Relaxed structures: PdNb2S4Se2

In PdNb2S4Se2, one Pd atom in 5 was replaced by Al, Ga or Au. All runs used one cell of 45 atoms, in which the atoms and the lattice relaxed.

PdNb2S4Se2 (C2/m), relaxed in HSE06+D3(BJ):
{"group": "C2/m", "cell": {"a": 11.6, "b": 3.259, "c": 9.719, "beta": 113.65}, "sites": [["Nb", "4i", 0.1843, 0.5, 0.2927], ["Pd", "2a", 0, 0, 0], ["S", "4i", 0.1612, 0.5, 0.5442], ["S", "4i", 0.2162, 0, 0.1227], ["Se", "4i", 0.0005, 0, 0.75]]}

Al substituting for Pd in PdNb2S4Se2 (C2/m), 1 in 5, relaxed in r2SCAN+D3(BJ):
{"group": "C2/m", "cell": {"a": 12.185, "b": 16.529, "c": 9.963, "beta": 114.93}, "sites": [["Al", "2a", 0, 0, 0], ["Nb", "4i", 0.1821, 0.5, 0.2935], ["Nb", "8j", 0.1812, 0.101, 0.2935], ["Nb", "8j", 0.1817, 0.3004, 0.2929], ["Pd", "4g", 0, 0.1952, 0], ["Pd", "4g", 0, 0.3998, 0], ["S", "4i", 0.1674, 0.5, 0.5474], ["S", "4i", 0.2082, 0, 0.123], ["S", "8j", 0.1662, 0.2997, 0.5458], ["S", "8j", 0.1664, 0.1001, 0.5461], ["S", "8j", 0.2098, 0.3999, 0.1251], ["S", "8j", 0.21, 0.1994, 0.1252], ["Se", "4i", 0.0003, 0, 0.2452], ["Se", "8j", 0.0022, 0.1999, 0.2475], ["Se", "8j", 0.0029, 0.4001, 0.2479]]}

Al substituting for Pd in PdNb2S4Se2 (C2/m), 1 in 5, relaxed in rVV10:
{"group": "C2/m", "cell": {"a": 12.328, "b": 16.702, "c": 10.085, "beta": 114.65}, "sites": [["Al", "2a", 0, 0, 0], ["Nb", "4i", 0.182, 0.5, 0.2936], ["Nb", "8j", 0.1814, 0.1011, 0.2933], ["Nb", "8j", 0.1816, 0.3005, 0.2928], ["Pd", "4g", 0, 0.1951, 0], ["Pd", "4g", 0, 0.4, 0], ["S", "4i", 0.1667, 0.5, 0.5485], ["S", "4i", 0.208, 0, 0.1222], ["S", "8j", 0.1655, 0.2996, 0.5464], ["S", "8j", 0.1659, 0.1001, 0.5465], ["S", "8j", 0.2106, 0.3999, 0.1253], ["S", "8j", 0.2109, 0.1995, 0.1252], ["Se", "4i", 0.0006, 0, 0.7542], ["Se", "8j", 0.0014, 0.1998, 0.2492], ["Se", "8j", 0.0019, 0.4001, 0.2495]]}

Al substituting for Pd in PdNb2S4Se2 (C2/m), 1 in 5, relaxed in HSE06+D3(BJ):
{"group": "C2/m", "cell": {"a": 11.694, "b": 16.291, "c": 9.717, "beta": 113.87}, "sites": [["Al", "2a", 0, 0, 0], ["Nb", "4i", 0.1832, 0.5, 0.2923], ["Nb", "8j", 0.1824, 0.101, 0.2927], ["Nb", "8j", 0.1828, 0.3004, 0.2918], ["Pd", "4g", 0, 0.1947, 0], ["Pd", "4g", 0, 0.3993, 0], ["S", "4i", 0.1635, 0.5, 0.5467], ["S", "4i", 0.2137, 0, 0.1215], ["S", "8j", 0.1625, 0.2996, 0.5452], ["S", "8j", 0.1627, 0.1001, 0.5458], ["S", "8j", 0.2148, 0.3999, 0.1225], ["S", "8j", 0.2151, 0.1993, 0.1229], ["Se", "4i", 0.0024, 0, 0.7516], ["Se", "8j", 0.0001, 0.4, 0.7495], ["Se", "8j", 0.0009, 0.1999, 0.7501]]}

Ga substituting for Pd in PdNb2S4Se2 (C2/m), 1 in 5, relaxed in r2SCAN+D3(BJ):
{"group": "C2/m", "cell": {"a": 12.18, "b": 16.54, "c": 9.961, "beta": 114.82}, "sites": [["Ga", "2a", 0, 0, 0], ["Nb", "4i", 0.1822, 0.5, 0.293], ["Nb", "8j", 0.1819, 0.3004, 0.2927], ["Nb", "8j", 0.1825, 0.101, 0.2942], ["Pd", "4g", 0, 0.1959, 0], ["Pd", "4g", 0, 0.3996, 0], ["S", "4i", 0.1664, 0.5, 0.5466], ["S", "4i", 0.2135, 0, 0.1278], ["S", "8j", 0.1661, 0.2997, 0.5457], ["S", "8j", 0.1663, 0.0999, 0.5464], ["S", "8j", 0.2097, 0.3999, 0.1245], ["S", "8j", 0.21, 0.1995, 0.125], ["Se", "4i", 0.0019, 0, 0.2477], ["Se", "8j", 0.0028, 0.2, 0.2477], ["Se", "8j", 0.0033, 0.4001, 0.2482]]}

Ga substituting for Pd in PdNb2S4Se2 (C2/m), 1 in 5, relaxed in rVV10:
{"group": "C2/m", "cell": {"a": 12.323, "b": 16.711, "c": 10.085, "beta": 114.48}, "sites": [["Ga", "2a", 0, 0, 0], ["Nb", "4i", 0.1821, 0.5, 0.2927], ["Nb", "8j", 0.1818, 0.3004, 0.2925], ["Nb", "8j", 0.1832, 0.1011, 0.2946], ["Pd", "4g", 0, 0.1958, 0], ["Pd", "4g", 0, 0.3998, 0], ["S", "4i", 0.1653, 0.5, 0.5468], ["S", "4i", 0.2155, 0, 0.1289], ["S", "8j", 0.1652, 0.2995, 0.5462], ["S", "8j", 0.1659, 0.0998, 0.5473], ["S", "8j", 0.2105, 0.3998, 0.1244], ["S", "8j", 0.2109, 0.1995, 0.1249], ["Se", "4i", 0.0018, 0, 0.2497], ["Se", "8j", 0.0022, 0.1998, 0.2494], ["Se", "8j", 0.0025, 0.4, 0.2498]]}

Ga substituting for Pd in PdNb2S4Se2 (C2/m), 1 in 5, relaxed in HSE06+D3(BJ):
{"group": "C2/m", "cell": {"a": 11.693, "b": 16.305, "c": 9.714, "beta": 113.78}, "sites": [["Ga", "2a", 0, 0, 0], ["Nb", "4i", 0.1833, 0.5, 0.2919], ["Nb", "8j", 0.1831, 0.3004, 0.2917], ["Nb", "8j", 0.1832, 0.101, 0.2932], ["Pd", "4g", 0, 0.1953, 0], ["Pd", "4g", 0, 0.3991, 0], ["S", "4i", 0.1629, 0.5, 0.5459], ["S", "4i", 0.219, 0, 0.1262], ["S", "8j", 0.1626, 0.2997, 0.5451], ["S", "8j", 0.1627, 0.0999, 0.5461], ["S", "8j", 0.2147, 0.3999, 0.122], ["S", "8j", 0.215, 0.1994, 0.1227], ["Se", "4i", 0.0009, 0, 0.7489], ["Se", "8j", 0.0004, 0.2001, 0.7499], ["Se", "8j", 0.0005, 0.4001, 0.2508]]}

Au substituting for Pd in PdNb2S4Se2 (C2/m), 1 in 5, relaxed in r2SCAN+D3(BJ):
{"group": "C2/m", "cell": {"a": 12.133, "b": 16.563, "c": 9.965, "beta": 114.68}, "sites": [["Au", "2a", 0, 0, 0], ["Nb", "4i", 0.1814, 0.5, 0.2927], ["Nb", "8j", 0.1817, 0.3004, 0.2928], ["Nb", "8j", 0.1831, 0.1015, 0.2952], ["Pd", "4g", 0, 0.2004, 0], ["Pd", "4g", 0, 0.4, 0], ["S", "4i", 0.1659, 0.5, 0.5461], ["S", "4i", 0.2128, 0, 0.1271], ["S", "8j", 0.1658, 0.2997, 0.5456], ["S", "8j", 0.166, 0.1, 0.5468], ["S", "8j", 0.2103, 0.4001, 0.1252], ["S", "8j", 0.2106, 0.2002, 0.1256], ["Se", "4i", 0.0041, 0, 0.2527], ["Se", "8j", 0.0021, 0.4, 0.2473], ["Se", "8j", 0.0024, 0.2002, 0.2476]]}

Au substituting for Pd in PdNb2S4Se2 (C2/m), 1 in 5, relaxed in rVV10:
{"group": "C2/m", "cell": {"a": 12.284, "b": 16.73, "c": 10.086, "beta": 114.36}, "sites": [["Au", "2a", 0, 0, 0], ["Nb", "4i", 0.1812, 0.5, 0.2924], ["Nb", "8j", 0.1815, 0.3004, 0.2926], ["Nb", "8j", 0.1829, 0.1014, 0.295], ["Pd", "4g", 0, 0.2004, 0], ["Pd", "4g", 0, 0.4, 0], ["S", "4i", 0.1654, 0.5, 0.5467], ["S", "4i", 0.2139, 0, 0.1275], ["S", "8j", 0.1654, 0.2997, 0.5465], ["S", "8j", 0.1657, 0.1, 0.5477], ["S", "8j", 0.211, 0.4001, 0.1251], ["S", "8j", 0.2113, 0.2001, 0.1255], ["Se", "4i", 0.0036, 0, 0.2555], ["Se", "8j", 0.0012, 0.4, 0.249], ["Se", "8j", 0.0016, 0.2003, 0.2492]]}

Au substituting for Pd in PdNb2S4Se2 (C2/m), 1 in 5, relaxed in HSE06+D3(BJ):
{"group": "C2/m", "cell": {"a": 11.647, "b": 16.32, "c": 9.719, "beta": 113.66}, "sites": [["Au", "2a", 0, 0, 0], ["Nb", "4i", 0.1823, 0.5, 0.2917], ["Nb", "8j", 0.1828, 0.3004, 0.2919], ["Nb", "8j", 0.1842, 0.1014, 0.2942], ["Pd", "4g", 0, 0.2001, 0], ["Pd", "4g", 0, 0.4, 0], ["S", "4i", 0.1622, 0.5, 0.5453], ["S", "4i", 0.218, 0, 0.1249], ["S", "8j", 0.1621, 0.2996, 0.545], ["S", "8j", 0.1623, 0.1, 0.5463], ["S", "8j", 0.2154, 0.4001, 0.123], ["S", "8j", 0.2157, 0.2002, 0.1233], ["Se", "4i", 0.0011, 0, 0.2554], ["Se", "8j", 0.0007, 0.2001, 0.75], ["Se", "8j", 0.0011, 0.4, 0.7503]]}
